Relaxed structures: SrScHfPt2

Films of SrScHfPt2 with (100) faces were cut to different thicknesses. Each has the bulk's composition, and bare surfaces. The in-plane lattice was held at the bulk's, and all atoms relaxed.

SrScHfPt2 (I-4m2), relaxed in PBEsol:
{"group": "I-4m2", "cell": {"a": 4.545, "c": 11.018}, "sites": [["Hf", "2c", 0, 0.5, 0.25], ["Pt", "4e", 0, 0, 0.3787], ["Sc", "2d", 0, 0.5, 0.75], ["Sr", "2a", 0, 0, 0]]}

SrScHfPt2 (I-4m2), relaxed in r2SCAN+SOC:
{"group": "I-4m2", "cell": {"a": 4.568, "c": 11.118}, "sites": [["Hf", "2c", 0, 0.5, 0.25], ["Pt", "4e", 0, 0, 0.3794], ["Sc", "2d", 0, 0.5, 0.75], ["Sr", "2a", 0, 0, 0]]}

The (100) surface of SrScHfPt2 (I-4m2), 4.5 Å film, relaxed in r2SCAN:
10
Lattice="11.1389 0 0 0 4.5756 0 0 0 15.2722" pbc="T T F"
Sr 5.636 2.288 6.229
Sc 2.432 0 6.405
Hf 8.685 0 6.548
Pt 1.262 2.288 7.059
Pt 9.832 2.288 7.132
Pt 4.263 0 8.14
Pt 6.832 0 8.213
Hf 3.116 2.288 8.724
Sc 8.001 2.288 8.867
Sr 0.066 0 9.044

The (100) surface of SrScHfPt2 (I-4m2), 4.5 Å film, relaxed in PBEsol:
10
Lattice="11.0182 0 0 0 4.5447 0 0 0 15.2722" pbc="T T F"
Sr 5.556 2.272 6.329
Sc 2.454 0 6.422
Hf 8.552 0 6.517
Pt 1.265 2.272 7.019
Pt 9.72 2.272 7.058
Pt 4.211 0 8.214
Pt 6.774 0 8.253
Hf 3.043 2.272 8.755
Sr 0.046 0 8.944
Sc 7.963 2.272 8.851

The (100) surface of SrScHfPt2 (I-4m2), 4.5 Å film, relaxed in r2SCAN+SOC:
10
Lattice="11.1177 0 0 0 4.5683 0 0 0 15.2722" pbc="T T F"
Sr 5.636 2.284 6.239
Sc 2.431 0 6.393
Hf 8.661 0 6.569
Pt 1.252 2.284 7.035
Pt 9.814 2.284 7.136
Pt 4.256 0 8.136
Pt 6.811 0 8.237
Hf 3.102 2.284 8.704
Sc 7.989 2.284 8.879
Sr 0.077 0 9.033

The (100) surface of SrScHfPt2 (I-4m2), 6.8 Å film, relaxed in r2SCAN:
15
Lattice="11.1389 0 0 0 4.5756 0 0 0 17.5445" pbc="T T F"
Sc 2.655 0 6.494
Hf 8.442 0 6.556
Pt 9.781 2.288 6.615
Pt 1.296 2.288 6.684
Sr 5.617 2.288 6.658
Sr 0.021 0 8.772
Pt 4.163 0 8.772
Pt 7 0 8.772
Hf 2.773 2.288 8.772
Sc 8.433 2.288 8.772
Pt 1.296 2.288 10.861
Sr 5.617 2.288 10.886
Pt 9.781 2.288 10.929
Hf 8.442 0 10.989
Sc 2.655 0 11.051

The (100) surface of SrScHfPt2 (I-4m2), 6.8 Å film, relaxed in PBEsol:
15
Lattice="11.0182 0 0 0 4.5447 0 0 0 17.5445" pbc="T T F"
Sc 2.635 0 6.508
Hf 8.343 0 6.564
Pt 9.675 2.272 6.626
Pt 1.287 2.272 6.687
Sr 5.553 2.272 6.689
Sr 0.016 0 8.772
Pt 4.131 0 8.772
Pt 6.912 0 8.772
Hf 2.745 2.272 8.772
Sc 8.337 2.272 8.772
Pt 1.287 2.272 10.857
Sr 5.553 2.272 10.856
Pt 9.675 2.272 10.918
Sc 2.635 0 11.036
Hf 8.343 0 10.98

The (100) surface of SrScHfPt2 (I-4m2), 6.8 Å film, relaxed in r2SCAN+SOC:
15
Lattice="11.1177 0 0 0 4.5683 0 0 0 17.5445" pbc="T T F"
Sc 2.645 0 6.498
Hf 8.428 0 6.556
Pt 9.77 2.284 6.61
Pt 1.288 2.284 6.684
Sr 5.605 2.284 6.663
Sr 0.021 0 8.772
Pt 4.161 0 8.772
Pt 6.983 0 8.772
Hf 2.767 2.284 8.772
Sc 8.42 2.284 8.772
Pt 1.288 2.284 10.86
Sr 5.605 2.284 10.881
Pt 9.77 2.284 10.935
Sc 2.645 0 11.047
Hf 8.428 0 10.989

The (100) surface of SrScHfPt2 (I-4m2), 9.1 Å film, relaxed in r2SCAN:
20
Lattice="11.1389 0 0 0 4.5756 0 0 0 19.8167" pbc="T T F"
Sc 2.575 0 6.451
Hf 8.475 0 6.564
Sr 5.634 2.288 6.579
Pt 1.256 2.288 6.746
Pt 9.777 2.288 6.692
Pt 4.206 0 8.595
Pt 6.963 0 8.691
Hf 2.806 2.288 8.754
Sc 8.414 2.288 8.833
Sr 0.019 0 8.866
Sc 2.844 0 10.984
Sr 5.588 2.288 10.951
Hf 8.376 0 11.063
Pt 1.393 2.288 11.126
Pt 9.776 2.288 11.222
Pt 4.208 0 13.124
Pt 6.825 0 13.071
Sr 0.065 0 13.238
Hf 2.906 2.288 13.252
Sc 8.144 2.288 13.366

The (100) surface of SrScHfPt2 (I-4m2), 9.1 Å film, relaxed in PBEsol:
20
Lattice="11.0182 0 0 0 4.5447 0 0 0 19.8167" pbc="T T F"
Sc 2.563 0 6.473
Hf 8.375 0 6.576
Sr 5.569 2.272 6.637
Pt 1.251 2.272 6.749
Pt 9.67 2.272 6.703
Pt 4.162 0 8.613
Pt 6.883 0 8.701
Hf 2.772 2.272 8.769
Sc 8.318 2.272 8.836
Sr 0.017 0 8.851
Sc 2.809 0 10.981
Hf 8.281 0 11.048
Sr 5.526 2.272 10.966
Pt 1.374 2.272 11.116
Pt 9.671 2.272 11.204
Pt 4.161 0 13.113
Pt 6.76 0 13.068
Sr 0.06 0 13.18
Hf 2.866 2.272 13.24
Sc 8.073 2.272 13.344

The (100) surface of SrScHfPt2 (I-4m2), 9.1 Å film, relaxed in r2SCAN+SOC:
20
Lattice="11.1177 0 0 0 4.5683 0 0 0 19.8167" pbc="T T F"
Sc 2.568 0 6.458
Hf 8.46 0 6.573
Sr 5.623 2.284 6.579
Pt 9.765 2.284 6.692
Pt 1.249 2.284 6.75
Pt 4.204 0 8.597
Pt 6.941 0 8.693
Hf 2.799 2.284 8.755
Sc 8.399 2.284 8.833
Sr 0.021 0 8.869
Sr 5.58 2.284 10.948
Sc 2.84 0 10.983
Hf 8.358 0 11.062
Pt 1.383 2.284 11.124
Pt 9.763 2.284 11.22
Pt 4.206 0 13.124
Pt 6.808 0 13.067
Sr 0.065 0 13.238
Hf 2.901 2.284 13.244
Sc 8.127 2.284 13.358
